Relaxed structures: CsAlTe2

In CsAlTe2, a fraction x of the Al atoms was replaced by Sc. Every composition used one cell of 8 atoms with 2 of these sites, and the atoms and the lattice relaxed.

CsAlTe2 (C2/c), relaxed in r2SCAN+D3(BJ) (our DFT code):
{"group": "C2/c", "cell": {"a": 8.164, "b": 13.27, "c": 6.533, "beta": 114.14}, "sites": [["Al", "4e", 0, 0.4971, 0.25], ["Cs", "4e", 0, 0.1358, 0.75], ["Te", "8f", 0.1911, 0.3886, 0.6029]]}

CsAlTe2 (C2/c), relaxed in LC-ωPBE (VASP):
{"group": "C2/c", "cell": {"a": 8.286, "b": 13.385, "c": 6.52, "beta": 113.58}, "sites": [["Al", "4e", 0, 0.4968, 0.25], ["Cs", "4e", 0, 0.136, 0.75], ["Te", "8f", 0.1863, 0.3924, 0.6003]]}

CsAlTe2 (C2/c), relaxed in LDA (CP2K):
{"group": "C2/c", "cell": {"a": 7.989, "b": 12.839, "c": 6.471, "beta": 114.35}, "sites": [["Al", "4e", 0, 0.4963, 0.25], ["Cs", "4e", 0, 0.1338, 0.75], ["Te", "8f", 0.1947, 0.3851, 0.6056]]}

Cs2ScAlTe4 (C2), relaxed in PBEsol (our DFT code):
{"group": "C2", "cell": {"a": 8.231, "b": 13.264, "c": 6.525, "beta": 113.23}, "sites": [["Al", "2b", 0, 0.4965, 0.5], ["Cs", "2a", 0, 0.1384, 0], ["Cs", "2b", 0, 0.8625, 0.5], ["Sc", "2a", 0, 0.5032, 0], ["Te", "4c", 0.2011, 0.6133, 0.3705], ["Te", "4c", 0.2019, 0.3864, 0.8413]]}

Cs2ScAlTe4 (C2), relaxed in AM05 (Quantum ESPRESSO):
{"group": "C2", "cell": {"a": 8.494, "b": 13.559, "c": 6.568, "beta": 112.69}, "sites": [["Al", "2b", 0, 0.4969, 0.5], ["Cs", "2a", 0, 0.138, 0], ["Cs", "2b", 0, 0.8625, 0.5], ["Sc", "2a", 0, 0.5032, 0], ["Te", "4c", 0.1955, 0.6101, 0.3687], ["Te", "4c", 0.1956, 0.3896, 0.838]]}

Cs2ScAlTe4 (C2), relaxed in r2SCAN+D3(BJ) (our DFT code):
{"group": "C2", "cell": {"a": 8.302, "b": 13.417, "c": 6.593, "beta": 113.63}, "sites": [["Al", "2a", 0, 0.4965, 0], ["Cs", "2a", 0, 0.8611, 0], ["Cs", "2b", 0, 0.1401, 0.5], ["Sc", "2b", 0, 0.5036, 0.5], ["Te", "4c", 0.1993, 0.3877, 0.3407], ["Te", "4c", 0.1995, 0.6117, 0.8725]]}

Cs2ScAlTe4 (C2), relaxed in LC-ωPBE (VASP):
{"group": "C2", "cell": {"a": 8.444, "b": 13.535, "c": 6.587, "beta": 113.07}, "sites": [["Al", "2a", 0, 0.4966, 0], ["Cs", "2a", 0, 0.8614, 0], ["Cs", "2b", 0, 0.1392, 0.5], ["Sc", "2b", 0, 0.5041, 0.5], ["Te", "4c", 0.1933, 0.3908, 0.3363], ["Te", "4c", 0.1948, 0.6085, 0.8719]]}

Cs2ScAlTe4 (C2), relaxed in HSE06 (VASP):
{"group": "C2", "cell": {"a": 8.563, "b": 13.636, "c": 6.622, "beta": 112.96}, "sites": [["Al", "2a", 0, 0.4967, 0], ["Cs", "2a", 0, 0.8612, 0], ["Cs", "2b", 0, 0.1395, 0.5], ["Sc", "2b", 0, 0.5037, 0.5], ["Te", "4c", 0.1935, 0.3908, 0.3371], ["Te", "4c", 0.1943, 0.6086, 0.8711]]}

Cs2ScAlTe4 (C2), relaxed in LDA (CP2K):
{"group": "C2", "cell": {"a": 8.086, "b": 13.025, "c": 6.473, "beta": 113.56}, "sites": [["Al", "2b", 0, 0.4959, 0.5], ["Cs", "2a", 0, 0.1388, 0], ["Cs", "2b", 0, 0.8626, 0.5], ["Sc", "2a", 0, 0.5035, 0], ["Te", "4c", 0.2029, 0.6148, 0.3717], ["Te", "4c", 0.2043, 0.3848, 0.844]]}

CsScTe2 (C2/c), relaxed in PBEsol (our DFT code):
{"group": "C2/c", "cell": {"a": 8.326, "b": 13.214, "c": 6.9, "beta": 114.48}, "sites": [["Cs", "4e", 0, 0.1426, 0.75], ["Sc", "4e", 0, 0.4926, 0.25], ["Te", "8f", 0.2087, 0.389, 0.6163]]}

CsScTe2 (C2/c), relaxed in HSE06 (VASP):
{"group": "C2/c", "cell": {"a": 8.811, "b": 13.491, "c": 7.022, "beta": 115.17}, "sites": [["Cs", "4e", 0, 0.1413, 0.75], ["Sc", "4e", 0, 0.4924, 0.25], ["Te", "8f", 0.1998, 0.3924, 0.6189]]}

CsScTe2 (C2/c), relaxed in LDA (CP2K):
{"group": "C2/c", "cell": {"a": 8.134, "b": 13.003, "c": 6.821, "beta": 114.64}, "sites": [["Cs", "4e", 0, 0.1432, 0.25], ["Sc", "4e", 0, 0.492, 0.75], ["Te", "8f", 0.2116, 0.3873, 0.1178]]}
